Relaxed structures: Ti3Nb13

The amount of Hf in Ti3Nb13 was varied, by putting it in place of one Nb atom (site 2 of 7) in cells of 32 and 16 atoms. In each cell the atoms and the lattice relaxed.

Ti3Nb13 (Amm2), relaxed in PBEsol:
{"group": "Amm2", "cell": {"a": 6.527, "b": 9.208, "c": 9.224}, "sites": [["Nb", "2a", 0, 0, 0.5053], ["Nb", "2b", 0.5, 0, 0.0034], ["Nb", "2b", 0.5, 0, 0.5064], ["Nb", "4c", 0.2504, 0, 0.7546], ["Nb", "4d", 0, 0.2478, 0.7558], ["Nb", "4e", 0.5, 0.2491, 0.7547], ["Nb", "8f", 0.2503, 0.2493, 0.5049], ["Ti", "2a", 0, 0, 0.0015], ["Ti", "4c", 0.2536, 0, 0.2566]]}

Ti3Nb13 (Amm2), relaxed in HSE06:
{"group": "Amm2", "cell": {"a": 6.562, "b": 9.233, "c": 9.336}, "sites": [["Nb", "2a", 0, 0, 0.5038], ["Nb", "2b", 0.5, 0, 0.0029], ["Nb", "2b", 0.5, 0, 0.5052], ["Nb", "4c", 0.2496, 0, 0.7552], ["Nb", "4d", 0, 0.2451, 0.7579], ["Nb", "4e", 0.5, 0.2472, 0.7547], ["Nb", "8f", 0.2497, 0.2481, 0.5049], ["Ti", "2a", 0, 0, 0.9994], ["Ti", "4c", 0.2641, 0, 0.2565]]}

Hf substituting for Nb (site 2 of 7) in Ti3Nb13 (Amm2), 3.85% Hf, relaxed in r2SCAN:
{"group": "Imm2", "cell": {"a": 9.292, "b": 13.246, "c": 9.35}, "sites": [["Hf", "2a", 0, 0, 0.0156], ["Nb", "2a", 0, 0, 0.5002], ["Nb", "2b", 0, 0.5, 0.5093], ["Nb", "2b", 0, 0.5, 0.9972], ["Nb", "4c", 0.2417, 0, 0.7562], ["Nb", "4c", 0.2421, 0, 0.2507], ["Nb", "4d", 0, 0.1264, 0.7542], ["Nb", "4d", 0, 0.2537, 0.5075], ["Nb", "4d", 0, 0.3772, 0.7535], ["Nb", "8e", 0.2456, 0.2458, 0.7565], ["Nb", "8e", 0.2464, 0.3724, 0.5066], ["Nb", "8e", 0.2464, 0.1234, 0.5011], ["Ti", "4d", 0, 0.1417, 0.2617], ["Ti", "4d", 0, 0.2563, 0.9998], ["Ti", "4d", 0, 0.3817, 0.2565]]}

Hf substituting for Nb (site 2 of 7) in Ti3Nb13 (Amm2), 3.85% Hf, relaxed in PBEsol:
{"group": "Imm2", "cell": {"a": 9.177, "b": 13.08, "c": 9.296}, "sites": [["Hf", "2a", 0, 0, 0.0111], ["Nb", "2a", 0, 0, 0.5054], ["Nb", "2b", 0, 0.5, 0.0016], ["Nb", "2b", 0, 0.5, 0.5042], ["Nb", "4c", 0.2463, 0, 0.7559], ["Nb", "4c", 0.2474, 0, 0.2519], ["Nb", "4d", 0, 0.1262, 0.7526], ["Nb", "4d", 0, 0.2521, 0.506], ["Nb", "4d", 0, 0.3766, 0.7567], ["Nb", "8e", 0.244, 0.373, 0.5038], ["Nb", "8e", 0.2467, 0.2489, 0.7557], ["Nb", "8e", 0.2495, 0.1241, 0.5035], ["Ti", "4d", 0, 0.1322, 0.2644], ["Ti", "4d", 0, 0.2497, 0.0014], ["Ti", "4d", 0, 0.3776, 0.2536]]}

Hf substituting for Nb (site 2 of 7) in Ti3Nb13 (Amm2), 3.85% Hf, relaxed in HSE06:
{"group": "Imm2", "cell": {"a": 9.275, "b": 13.286, "c": 9.273}, "sites": [["Hf", "2a", 0, 0, 0.9783], ["Nb", "2a", 0, 0, 0.5095], ["Nb", "2b", 0, 0.5, 0.0064], ["Nb", "2b", 0, 0.5, 0.483], ["Nb", "4c", 0.2349, 0, 0.7487], ["Nb", "4c", 0.2362, 0, 0.2441], ["Nb", "4d", 0, 0.1268, 0.2446], ["Nb", "4d", 0, 0.2546, 0.4913], ["Nb", "4d", 0, 0.3781, 0.2504], ["Nb", "8e", 0.2437, 0.1232, 0.5012], ["Nb", "8e", 0.2441, 0.2418, 0.243], ["Nb", "8e", 0.2486, 0.3719, 0.4904], ["Ti", "4d", 0, 0.1541, 0.7429], ["Ti", "4d", 0, 0.2645, 0.0021], ["Ti", "4d", 0, 0.3843, 0.7385]]}

Hf substituting for Nb (site 2 of 7) in Ti3Nb13 (Amm2), 7.69% Hf, relaxed in r2SCAN:
16
Lattice="0 4.6511 4.6967 0 -4.6511 4.6967 6.6239 0 0" pbc="T T T"
Ti 0 0 0.002
Hf 3.312 0 0.084
Nb 0 -2.367 2.398
Nb 3.312 -2.337 2.377
Nb 3.312 2.337 2.377
Nb 0 2.367 2.398
Ti 1.575 0 2.473
Ti 5.049 0 2.473
Nb 1.644 -2.264 4.718
Nb 4.98 -2.264 4.718
Nb 3.312 0 4.74
Nb 1.644 2.264 4.718
Nb 4.98 2.264 4.718
Nb 0 0 4.764
Nb 1.647 0 7.077
Nb 4.977 0 7.077

Hf substituting for Nb (site 2 of 7) in Ti3Nb13 (Amm2), 7.69% Hf, relaxed in PBEsol:
16
Lattice="0 4.6142 4.6406 0 -4.6142 4.6406 6.5571 0 0" pbc="T T T"
Ti 0 0 0.008
Hf 3.279 0 0.075
Nb 0 -2.333 2.363
Nb 3.279 -2.313 2.353
Ti 1.577 0 2.438
Ti 4.98 0 2.438
Nb 0 2.333 2.363
Nb 3.279 2.313 2.353
Nb 1.626 -2.258 4.666
Nb 4.931 -2.258 4.666
Nb 0 0 4.706
Nb 3.279 0 4.69
Nb 1.626 2.258 4.666
Nb 4.931 2.258 4.666
Nb 1.629 0 6.987
Nb 4.928 0 6.987

Hf substituting for Nb (site 2 of 7) in Ti3Nb13 (Amm2), 7.69% Hf, relaxed in HSE06:
16
Lattice="0 4.5566 4.76 0 -4.5566 4.76 6.6395 0 0" pbc="T T T"
Ti 0 0 0.005
Hf 3.32 0 0.145
Ti 1.517 0 2.511
Ti 5.122 0 2.511
Nb 1.649 -2.176 4.762
Nb 4.99 -2.176 4.762
Nb 0 0 4.826
Nb 3.32 0 4.778
Nb 1.649 2.176 4.762
Nb 4.99 2.176 4.762
Nb 3.32 -2.26 7.141
Nb 3.32 2.26 7.141
Nb 0 -2.191 7.205
Nb 1.662 0 7.201
Nb 4.978 0 7.201
Nb 0 2.191 7.205
